Tetragonal CsNa2NiF5 from first principles

The starting structure is that of CsK2PdF5 (P4/mbm), with Pd replaced by Ni, and K replaced by Na.

VASP relaxed the atoms and the lattice in PBE+U, with PBE PAW potentials (F, Na_pv, Ni_pv, Cs_sv), a 520 eV cutoff, Gaussian smearing of 0.05 eV, U = 6.2 eV on Ni d and 3×3×4 k-points along the computed cell's own vectors. r2SCAN was run once at that geometry, with no U, from the same starting spins. The spins are collinear and spin–orbit coupling is left out, so no moment has an orbital part. An atom's moment is the part within a sphere round it, so the atoms' moments needn't add up to the cell's. In a test, such moments on V to Ni lay typically 0.2 to 0.4 μB from measured ordered moments. In a test, a search of spin orders like the one below ended with antiparallel spins for three in four known antiferromagnets, and with parallel ones for seven in eight ferromagnets.

Computing times, on virtual CPUs of a shared Intel Xeon server
Method | k-points | Work | Runs | Total CPU time
PBE+U (VASP) | 3×3×4 | 1 cell of 18 atoms, relaxed | 3 | 57 min
r2SCAN (VASP) | 3×3×4 | 1 cell of 18 atoms, fixed geometry | 1 | 1.8 h
A total includes any relaxation, mostly from another method's geometry, and further runs for band edges, spin states, other properties or references, whose cells and meshes can differ.

A machine-learned potential finds that the relaxed structure, once disturbed, distorts and gains about 24 meV per atom or more. The PBE+U formation energy is against the pure elements, each relaxed by the same method but with no U on Ni. It includes the fitted corrections of Wang et al. (2021) that the Materials Project uses: −0.462 eV for each F and −2.541 eV for each Ni. In a test on known compounds, such values lay typically 0.05 eV per atom from measured enthalpies, and over 0.18 in one case of ten. It doesn't show whether the crystal is stable against other compounds.

Property | Method and value
Net spin moment of the 18-atom cell | PBE+U gives 4.00 μB, r2SCAN gives 4.00 μB
Formation energy | PBE+U gives −2.546 eV/atom
Volume | PBE+U gives 16.16 Å³ per atom

In PBE+U the state given has parallel spins, and a gap at the computed k-points. Its spins started with sizes of 3 μB on Ni. The crystal was first relaxed from a start with parallel spins, and one other pattern of signs was then tried at that geometry. The first state is the one given. The other had antiparallel spins that cancel, and lay within 1 meV per atom of Ni of it, above or below. So small a difference leaves the true order open. The relaxation kept the symmetry of the atoms and their starting spins. Any distortions of under 0.02 Å were then averaged out.

The crystal is tetragonal, P4/mbm (No. 127), with a = 6.980 Å, c = 5.969 Å. These and the sites are of the conventional cell, and the computed one has 18 atoms.

Element | Site | Position | Spin moment in PBE+U (μB) | Spin moment in r2SCAN (μB)
F | 8k | 0.1323, 0.3677, 0.2309 | 0.06 | 0.04
F | 2b | 0, 0, 1/2 | 0.00 | 0.00
Na | 4h | 0.3064, 0.1936, 1/2 | 0.00 | 0.00
Ni | 2d | 0, 1/2, 0 | 1.78 | 1.72
Cs | 2a | 0, 0, 0 | 0.00 | 0.00